Relaxed structures: GaN

A uniaxial stress strained GaN along [001]. Positive strain is tensile. The atoms and the rest of the lattice relaxed, so that the only stress is the imposed one.

GaN (F-43m), +0.8% uniaxial strain along [001], relaxed in PBE (VASP):
{"group": "I-4m2", "cell": {"a": 3.208, "c": 4.586}, "sites": [["Ga", "2a", 0, 0, 0], ["N", "2c", 0, 0.5, 0.25]]}

GaN (F-43m), +1.6% uniaxial strain along [001], relaxed in PBE (VASP):
{"group": "I-4m2", "cell": {"a": 3.2, "c": 4.622}, "sites": [["Ga", "2a", 0, 0, 0], ["N", "2c", 0, 0.5, 0.25]]}

GaN (F-43m), +2.4% uniaxial strain along [001], relaxed in PBE (VASP):
{"group": "I-4m2", "cell": {"a": 3.192, "c": 4.658}, "sites": [["Ga", "2a", 0, 0, 0], ["N", "2c", 0, 0.5, 0.25]]}

GaN (F-43m), +2.4% uniaxial strain along [001], other dimensions held, relaxed in PBE (VASP):
{"group": "I-4m2", "cell": {"a": 3.217, "c": 4.658}, "sites": [["Ga", "2a", 0, 0, 0], ["N", "2c", 0, 0.5, 0.25]]}
